MgGe3O4 (Amm2)

This crystal was modelled from MgSn3O4 (Amm2; itself made from SnO by substitution) by replacing Sn by Ge.

rev-vdW-DF2: plane-wave DFT (VASP), gave the structure
HSE06@PBE: hybrid DFT (GPAW), at the rev-vdW-DF2 geometry
r2SCAN: meta-GGA DFT (GPAW), at the rev-vdW-DF2 geometry

Computing times, on virtual CPUs of a shared server
Method | k-points | One run
rev-vdW-DF2 (VASP) | 10×7×7 | not given
r2SCAN (GPAW) | 10×7×7 | 5.4 min on 8 CPUs
HSE06@PBE (GPAW) | 6×4×4 | 6.9 min on 4 CPUs
One run is the wall time to compute the 8-atom cell from scratch, at fixed geometry with those k-points, plus any analysis of its bands, orbitals and charges, which differs between methods.

A machine-learned potential finds that this structure, once disturbed, distorts and gains at least 25 meV per atom.

The crystal is orthorhombic (Amm2). Its primitive cell in POSCAR format:
MgGe3O4
1.0
3.9877 0 0
0 3.3674 4.3642
0 -3.3674 4.3642
O Mg Ge
4 1 3
Direct
0.5 0.7656 0.2103
0 0.0416 0.0416
0.5 0.2103 0.7656
0 0.5083 0.5083
0.5 0.5558 0.5558
0.5 0.1304 0.1304
0 0.1268 0.6612
0 0.6612 0.1268

Mg has 4 O at 1.96 to 2.04 Å; Ge has 4 O at 1.95 to 2.16 Å.

Property | rev-vdW-DF2 | HSE06@PBE | r2SCAN
Band gap (eV) | 1.24 | 2.00 | 1.56
Formation energy (eV/atom) | −1.555 | n/a | n/a
Volume per atom (Å³) | 14.65 | n/a | n/a
Harmonic-mean electron mass (m_e) | 0.418 | n/a | 0.408
Harmonic-mean hole mass (m_e) | 1.47 | n/a | 1.36

In rev-vdW-DF2 the gap is indirect; the valence edge is mainly O p and Ge s.